Relaxed structures: BaWO4

Films of BaWO4 with (001) faces were cut to different thicknesses. Each has the bulk's composition, and bare surfaces. Indices refer to the conventional cell of the ordered crystal (I41/a). The in-plane lattice was held at the bulk's, and all atoms relaxed.

BaWO4 (I41/a), relaxed in PBE (Quantum ESPRESSO):
{"group": "I4_1/a", "origin": 2, "cell": {"a": 5.7, "c": 12.898}, "sites": [["Ba", "4a", 0, 0.25, 0.125], ["O", "16f", 0.1223, 0.0176, 0.7029], ["W", "4b", 0, 0.25, 0.625]]}

The (001) surface of BaWO4 (I41/a), 6.5 Å film, relaxed in PBE (Quantum ESPRESSO):
12
Lattice="5.7002 0 0 0 5.7002 0 0 0 18.2452" pbc="T T F"
O 1.655 2.028 6.618
O 4.045 3.673 6.618
Ba 0 0 7.537
W 2.85 2.85 7.656
O 3.715 1.532 8.588
O 1.985 4.168 8.588
O 0.865 1.532 9.657
O 4.835 4.168 9.657
W 0 2.85 10.59
Ba 2.85 0 10.708
O 4.505 2.028 11.627
O 1.195 3.673 11.627

The (001) surface of BaWO4 (I41/a), 9.7 Å film, relaxed in PBE (Quantum ESPRESSO):
18
Lattice="5.7002 0 0 0 5.7002 0 0 0 21.4789" pbc="T T F"
O 1.622 2.04 6.585
O 4.079 3.66 6.585
Ba 0 0 7.554
W 2.85 2.85 7.598
O 3.666 1.531 8.558
O 2.035 4.169 8.558
O 0.728 1.537 9.737
O 4.972 4.163 9.737
Ba 2.85 0 10.739
W 0 2.85 10.739
O 4.387 2.122 11.742
O 1.313 3.579 11.742
O 1.319 0.816 12.921
O 4.381 4.885 12.921
W 0 0 13.881
Ba 2.85 2.85 13.925
O 4.89 1.229 14.894
O 0.81 4.472 14.894

The (001) surface of BaWO4 (I41/a), 12.9 Å film, relaxed in PBE (Quantum ESPRESSO):
24
Lattice="5.7002 0 0 0 5.7002 0 0 0 24.7126" pbc="T T F"
O 1.627 2.038 6.593
O 4.074 3.663 6.593
Ba 0 0 7.548
W 2.85 2.85 7.61
O 3.671 1.536 8.572
O 2.029 4.164 8.572
O 0.73 1.516 9.72
O 4.97 4.184 9.72
W 0 2.85 10.7
Ba 2.85 0 10.751
O 4.392 2.155 11.722
O 1.309 3.545 11.722
O 1.309 0.695 12.991
O 4.392 5.005 12.991
W 0 0 14.013
Ba 2.85 2.85 13.962
O 4.97 1.334 14.993
O 0.73 4.366 14.993
O 2.029 1.314 16.141
O 3.671 4.386 16.141
W 2.85 0 17.103
Ba 0 2.85 17.164
O 4.074 0.813 18.119
O 1.627 4.888 18.119
